Computed properties of Ca2InVO6 (P4/mmm)

This crystal was built from Ba2InVO6 (P4/mmm; itself made from SrTiO3 by substitution) by replacing Ba by Ca.

Method
We optimised the atoms and lattice with plane-wave r2SCAN in VASP, keeping the symmetry. For comparison we relaxed it with the machine-learned potential PET-OMAD-S.

Computing times, on virtual CPUs of a shared Intel Xeon server
Method | k-points | One run
r2SCAN (VASP) | 8×8×4 | 4.1 min on 2 CPUs
rSCAN (VASP) | 8×8×4 | 7.6 min on 1 CPU
HSE03 (VASP) | 4×4×2 | 5.1 min on 8 CPUs
PET-OMAD-S | n/a | under 1 s on 1 CPU
One run is the wall time to compute the 10-atom cell from scratch, at fixed geometry with those k-points, plus any analysis of its bands, orbitals and charges, which differs between methods.

A machine-learned potential finds that this structure, once disturbed, distorts and gains at least 224 meV per atom. The density of states is a broadened average over interpolated bands, and can be 20% or more from the value at the Fermi level itself.

Structure
data_Ca2InVO6
_symmetry_space_group_name_H-M 'P4/mmm'
_symmetry_Int_Tables_number 123
_cell_length_a 3.968
_cell_length_b 3.968
_cell_length_c 7.859
_cell_angle_alpha 90
_cell_angle_beta 90
_cell_angle_gamma 90
loop_
_atom_site_label
_atom_site_fract_x
_atom_site_fract_y
_atom_site_fract_z
O1 0 0.5 0
O2 0.5 0.5 0.2251
O3 0 0.5 0.5
V1 0.5 0.5 0
In1 0.5 0.5 0.5
Ca1 0 0 0.2566

Properties
Property | r2SCAN | PET-OMAD-S
Formation energy (eV/atom) | −2.519 | n/a
Volume per atom (Å³) | 12.38 | 12.32
Density of states at E_F (states/eV per atom) | 0.07 | n/a

It has no band gap in r2SCAN, and the states at the Fermi level are mainly V d and O p.

Stability
At 0 K, PET-OMAD-S finds it unstable, with imaginary vibration at the zone centre (down to 399i cm⁻¹).